Relaxed structures: UOTe

In UOTe, one O atom in 8 was replaced by N, S or Cl. All runs used one cell of 24 atoms, in which the atoms and the lattice relaxed.

N substituting for O in UOTe (P4/nmm), 1 in 8, spin-polarized, relaxed in PBEsol:
{"group": "I-4m2", "cell": {"a": 7.86, "c": 14.801}, "sites": [["N", "2a", 0, 0, 0], ["O", "2b", 0, 0, 0.5], ["O", "4f", 0, 0.5, 0.0008], ["O", "8g", 0.2497, 0.2497, 0.5], ["Te", "8i", 0, 0.2495, 0.1862], ["Te", "8i", 0, 0.2508, 0.6845], ["U", "8i", 0, 0.2452, 0.9197], ["U", "8i", 0, 0.2503, 0.4184]]}

S substituting for O in UOTe (P4/nmm), 1 in 8, spin-polarized, relaxed in PBEsol:
{"group": "I-4m2", "cell": {"a": 7.991, "c": 14.816}, "sites": [["O", "2b", 0, 0, 0.5], ["O", "4f", 0, 0.5, 0.5012], ["O", "8g", 0.2407, 0.2407, 0.5], ["S", "2a", 0, 0, 0], ["Te", "8i", 0, 0.2438, 0.6887], ["Te", "8i", 0, 0.2521, 0.1835], ["U", "8i", 0, 0.2482, 0.4194], ["U", "8i", 0, 0.27, 0.9112]]}

Cl substituting for O in UOTe (P4/nmm), 1 in 8, spin-polarized, relaxed in PBEsol:
{"group": "I-4m2", "cell": {"a": 7.984, "c": 14.933}, "sites": [["Cl", "2a", 0, 0, 0], ["O", "2b", 0, 0, 0.5], ["O", "4f", 0, 0.5, 0.5027], ["O", "8g", 0.2428, 0.2428, 0.5], ["Te", "8i", 0, 0.2419, 0.6887], ["Te", "8i", 0, 0.2525, 0.1822], ["U", "8i", 0, 0.2491, 0.4204], ["U", "8i", 0, 0.2739, 0.9082]]}
